HfZr2TiC3N (Fmm2)

HfZr2TiC3N was built from HfZr2TiN4 (Pmm2; itself made from HfTiN2 by substitution) by replacing 75% of the N by C in an ordered pattern.

r2SCAN: meta-GGA DFT (VASP), gave the structure
PBEsol: plane-wave DFT (VASP), relaxed for itself
PET-OMat-S: machine-learned potential, relaxed for itself

Computing times, on virtual CPUs of a shared Intel Xeon server
Method | k-points | One run
r2SCAN (VASP) | 6×6×6 | 3 min on 6 CPUs
PBEsol (VASP) | 6×6×6 | 4.8 min on 2 CPUs
LAK (VASP) | 6×6×6 | 12 min on 2 CPUs
PET-OMat-S | n/a | under 1 s on 1 CPU
One run is the wall time to compute the 16-atom cell from scratch, at fixed geometry with those k-points, plus any analysis of its bands, orbitals and charges, which differs between methods.

The formation energy's elemental references include diamond-cubic C. The density of states is a broadened average over interpolated bands, and can be 20% or more from the value at the Fermi level itself.

The crystal is orthorhombic (Fmm2). Its primitive cell in POSCAR format:
HfZr2TiC3N
1.0
-3.2432 -4.577 0
-3.2432 4.577 0
-3.2432 0 -6.4859
C N Ti Zr Hf
6 2 2 4 2
Direct
0.7444 0.2444 0.0112
0.6266 0.6266 0.2468
0.1266 0.1266 0.2468
0.0056 0.5056 0.4887
0.3733 0.3733 0.7535
0.8733 0.8733 0.7535
0.2452 0.7452 0.0095
0.5048 0.0048 0.4904
0.8751 0.3751 0.2494
0.3754 0.8754 0.2494
0.6261 0.1261 0.7509
0.123 0.623 0.7509
0.2528 0.2515 0.4956
0.7515 0.7528 0.4956
0.4976 0.4985 0.0039
0.9985 0.9976 0.0039

Method | Formation energy (eV/atom) | Volume per atom (Å³) | Bulk modulus (GPa) | Density of states within 0.4 eV of E_F (states/eV per atom)
r2SCAN | −1.307 | 12.03 | n/a | 0.21
PBEsol | −1.188 | 11.76 | n/a | 0.23
PET-OMat-S | −1.142 | 12.07 | 226 | n/a

It has no band gap in r2SCAN, and the states at the Fermi level are mainly Ti d and Zr d.

At 0 K, PET-OMat-S finds no imaginary vibration in a supercell of 64 atoms. Its r2SCAN energy of mixing from HfZr2TiN4 and HfZr2TiC4 in the Pmm2 structure is −36 meV/atom.